Relaxed structures: CdHgTe2

In CdHgTe2, one Te atom in 24 (site 4 of 6) was replaced by S or Bi. All runs used one cell of 48 atoms, in which the atoms and the lattice relaxed.

CdHgTe2 (P3m1), relaxed in r2SCAN:
{"group": "P3m1", "cell": {"a": 4.638, "c": 22.817}, "sites": [["Cd", "1b", "1/3", "2/3", 0.333], ["Cd", "1c", "2/3", "1/3", 0.1667], ["Cd", "1c", "2/3", "1/3", 0.8332], ["Hg", "1b", "1/3", "2/3", 0.0004], ["Hg", "1b", "1/3", "2/3", 0.6669], ["Hg", "1c", "2/3", "1/3", 0.5], ["Te", "1b", "1/3", "2/3", 0.1254], ["Te", "1b", "1/3", "2/3", 0.4578], ["Te", "1b", "1/3", "2/3", 0.792], ["Te", "1c", "2/3", "1/3", 0.2915], ["Te", "1c", "2/3", "1/3", 0.6248], ["Te", "1c", "2/3", "1/3", 0.9582]]}

CdHgTe2 (P3m1), relaxed in r2SCAN+D3(BJ):
{"group": "P3m1", "cell": {"a": 4.608, "c": 22.687}, "sites": [["Cd", "1b", "1/3", "2/3", 0.6669], ["Cd", "1c", "2/3", "1/3", 0.1667], ["Cd", "1c", "2/3", "1/3", 0.8333], ["Hg", "1b", "1/3", "2/3", 0.333], ["Hg", "1b", "1/3", "2/3", 0.9995], ["Hg", "1c", "2/3", "1/3", 0.5], ["Te", "1b", "1/3", "2/3", 0.208], ["Te", "1b", "1/3", "2/3", 0.5422], ["Te", "1b", "1/3", "2/3", 0.8747], ["Te", "1c", "2/3", "1/3", 0.0419], ["Te", "1c", "2/3", "1/3", 0.3752], ["Te", "1c", "2/3", "1/3", 0.7085]]}

S substituting for Te (site 4 of 6) in CdHgTe2 (P3m1), 1 in 24, relaxed in r2SCAN:
{"group": "P3m1", "cell": {"a": 9.237, "c": 22.725}, "sites": [["Cd", "1a", 0, 0, 0.1658], ["Cd", "1a", 0, 0, 0.8347], ["Cd", "1b", "1/3", "2/3", 0.333], ["Cd", "3d", 0.3303, 0.1651, 0.3355], ["Cd", "3d", 0.5001, 0.0001, 0.1679], ["Cd", "3d", 0.5004, 0.0009, 0.8305], ["Hg", "1a", 0, 0, 0.5125], ["Hg", "1b", "1/3", "2/3", 0.6643], ["Hg", "1b", "1/3", "2/3", 0.9999], ["Hg", "3d", 0.3149, 0.1575, 0.6636], ["Hg", "3d", 0.3359, 0.1679, 0.9999], ["Hg", "3d", 0.5003, 0.0006, 0.4997], ["S", "1a", 0, 0, 0.627], ["Te", "1a", 0, 0, 0.2911], ["Te", "1a", 0, 0, 0.9591], ["Te", "1b", "1/3", "2/3", 0.1254], ["Te", "1b", "1/3", "2/3", 0.4578], ["Te", "1b", "1/3", "2/3", 0.7902], ["Te", "3d", 0.0001, 0.5001, 0.9562], ["Te", "3d", 0.3266, 0.1633, 0.4609], ["Te", "3d", 0.3296, 0.1648, 0.7894], ["Te", "3d", 0.3344, 0.1672, 0.1252], ["Te", "3d", 0.5009, 0.0018, 0.6247], ["Te", "3d", 0.501, 0.0019, 0.2931]]}

S substituting for Te (site 4 of 6) in CdHgTe2 (P3m1), 1 in 24, relaxed in PBEsol:
{"group": "P3m1", "cell": {"a": 9.146, "c": 22.507}, "sites": [["Cd", "1a", 0, 0, 0.1659], ["Cd", "1a", 0, 0, 0.8349], ["Cd", "1b", "1/3", "2/3", 0.333], ["Cd", "3d", 0.0001, 0.5, 0.168], ["Cd", "3d", 0.3302, 0.1651, 0.3356], ["Cd", "3d", 0.5007, 0.0015, 0.8305], ["Hg", "1a", 0, 0, 0.512], ["Hg", "1b", "1/3", "2/3", 0.6647], ["Hg", "1b", "1/3", "2/3", 0.9997], ["Hg", "3d", 0.3135, 0.1568, 0.6631], ["Hg", "3d", 0.3359, 0.1679, 0], ["Hg", "3d", 0.5001, 0.0002, 0.5001], ["S", "1a", 0, 0, 0.6265], ["Te", "1a", 0, 0, 0.2911], ["Te", "1a", 0, 0, 0.9592], ["Te", "1b", "1/3", "2/3", 0.1252], ["Te", "1b", "1/3", "2/3", 0.4577], ["Te", "1b", "1/3", "2/3", 0.7903], ["Te", "3d", 0.3271, 0.1635, 0.4609], ["Te", "3d", 0.3293, 0.1647, 0.7891], ["Te", "3d", 0.3345, 0.1673, 0.1252], ["Te", "3d", 0.5, 0, 0.9561], ["Te", "3d", 0.501, 0.002, 0.2931], ["Te", "3d", 0.501, 0.0021, 0.625]]}

S substituting for Te (site 4 of 6) in CdHgTe2 (P3m1), 1 in 24, relaxed in r2SCAN+D3(BJ):
{"group": "P3m1", "cell": {"a": 9.177, "c": 22.597}, "sites": [["Cd", "1a", 0, 0, 0.1656], ["Cd", "1a", 0, 0, 0.835], ["Cd", "1b", "1/3", "2/3", 0.333], ["Cd", "3d", 0.3299, 0.165, 0.3356], ["Cd", "3d", 0.5001, 0.0001, 0.168], ["Cd", "3d", 0.5006, 0.0011, 0.8304], ["Hg", "1a", 0, 0, 0.5129], ["Hg", "1b", "1/3", "2/3", 0], ["Hg", "1b", "1/3", "2/3", 0.6644], ["Hg", "3d", 0.3149, 0.1574, 0.6635], ["Hg", "3d", 0.3363, 0.1681, 0], ["Hg", "3d", 0.5003, 0.0007, 0.4997], ["S", "1a", 0, 0, 0.6271], ["Te", "1a", 0, 0, 0.2908], ["Te", "1a", 0, 0, 0.9593], ["Te", "1b", "1/3", "2/3", 0.1254], ["Te", "1b", "1/3", "2/3", 0.4577], ["Te", "1b", "1/3", "2/3", 0.7901], ["Te", "3d", 0.0002, 0.5001, 0.956], ["Te", "3d", 0.3262, 0.1631, 0.4609], ["Te", "3d", 0.3294, 0.1647, 0.7892], ["Te", "3d", 0.3346, 0.1673, 0.1251], ["Te", "3d", 0.501, 0.0021, 0.6246], ["Te", "3d", 0.5011, 0.0021, 0.2931]]}

Bi substituting for Te (site 4 of 6) in CdHgTe2 (P3m1), 1 in 24, spin-polarized, relaxed in r2SCAN:
{"group": "P3m1", "cell": {"a": 9.263, "c": 22.929}, "sites": [["Bi", "1a", 0, 0, 0.6231], ["Cd", "1a", 0, 0, 0.167], ["Cd", "1a", 0, 0, 0.8336], ["Cd", "1b", "1/3", "2/3", 0.3346], ["Cd", "3d", 0.0046, 0.5023, 0.8346], ["Cd", "3d", 0.3351, 0.1675, 0.3316], ["Cd", "3d", 0.5001, 0.0002, 0.1665], ["Hg", "1a", 0, 0, 0.5007], ["Hg", "1b", "1/3", "2/3", 0.0016], ["Hg", "1b", "1/3", "2/3", 0.6623], ["Hg", "3d", 0.328, 0.164, 0.6697], ["Hg", "3d", 0.333, 0.1665, 0.0007], ["Hg", "3d", 0.5018, 0.0036, 0.4995], ["Te", "1a", 0, 0, 0.2911], ["Te", "1a", 0, 0, 0.9582], ["Te", "1b", "1/3", "2/3", 0.1256], ["Te", "1b", "1/3", "2/3", 0.4589], ["Te", "1b", "1/3", "2/3", 0.7893], ["Te", "3d", 0.0008, 0.5004, 0.9588], ["Te", "3d", 0.0018, 0.5009, 0.2907], ["Te", "3d", 0.3332, 0.1666, 0.1252], ["Te", "3d", 0.3337, 0.1669, 0.4557], ["Te", "3d", 0.3358, 0.1679, 0.794], ["Te", "3d", 0.5018, 0.0036, 0.6244]]}

Bi substituting for Te (site 4 of 6) in CdHgTe2 (P3m1), 1 in 24, spin-polarized, relaxed in PBEsol:
{"group": "P3m1", "cell": {"a": 9.172, "c": 22.707}, "sites": [["Bi", "1a", 0, 0, 0.6231], ["Cd", "1a", 0, 0, 0.1672], ["Cd", "1a", 0, 0, 0.8338], ["Cd", "1b", "1/3", "2/3", 0.3343], ["Cd", "3d", 0.0043, 0.5021, 0.835], ["Cd", "3d", 0.3352, 0.1676, 0.3316], ["Cd", "3d", 0.5001, 0.0001, 0.1665], ["Hg", "1a", 0, 0, 0.5002], ["Hg", "1b", "1/3", "2/3", 0.0016], ["Hg", "1b", "1/3", "2/3", 0.6636], ["Hg", "3d", 0.3308, 0.1654, 0.6698], ["Hg", "3d", 0.3328, 0.1664, 0.0008], ["Hg", "3d", 0.5016, 0.0031, 0.4992], ["Te", "1a", 0, 0, 0.2912], ["Te", "1a", 0, 0, 0.9581], ["Te", "1b", "1/3", "2/3", 0.1255], ["Te", "1b", "1/3", "2/3", 0.4586], ["Te", "1b", "1/3", "2/3", 0.7896], ["Te", "3d", 0.0007, 0.5004, 0.9589], ["Te", "3d", 0.0017, 0.5009, 0.2906], ["Te", "3d", 0.333, 0.1665, 0.1251], ["Te", "3d", 0.3337, 0.1668, 0.4557], ["Te", "3d", 0.336, 0.168, 0.7938], ["Te", "3d", 0.5015, 0.003, 0.6241]]}

Bi substituting for Te (site 4 of 6) in CdHgTe2 (P3m1), 1 in 24, spin-polarized, relaxed in r2SCAN+D3(BJ):
{"group": "P3m1", "cell": {"a": 9.201, "c": 22.8}, "sites": [["Bi", "1a", 0, 0, 0.6223], ["Cd", "1a", 0, 0, 0.1671], ["Cd", "1a", 0, 0, 0.8336], ["Cd", "1b", "1/3", "2/3", 0.335], ["Cd", "3d", 0.0054, 0.5027, 0.8347], ["Cd", "3d", 0.3353, 0.1677, 0.3316], ["Cd", "3d", 0.5001, 0.0002, 0.1665], ["Hg", "1a", 0, 0, 0.4997], ["Hg", "1b", "1/3", "2/3", 0.0018], ["Hg", "1b", "1/3", "2/3", 0.6617], ["Hg", "3d", 0.3268, 0.1634, 0.67], ["Hg", "3d", 0.3329, 0.1665, 0.0008], ["Hg", "3d", 0.5018, 0.0036, 0.5], ["Te", "1a", 0, 0, 0.2911], ["Te", "1a", 0, 0, 0.9581], ["Te", "1b", "1/3", "2/3", 0.1255], ["Te", "1b", "1/3", "2/3", 0.4591], ["Te", "1b", "1/3", "2/3", 0.7887], ["Te", "3d", 0.0009, 0.5004, 0.9587], ["Te", "3d", 0.0021, 0.5011, 0.2906], ["Te", "3d", 0.3331, 0.1666, 0.1251], ["Te", "3d", 0.3342, 0.1671, 0.4556], ["Te", "3d", 0.336, 0.168, 0.7941], ["Te", "3d", 0.5022, 0.0045, 0.6247]]}
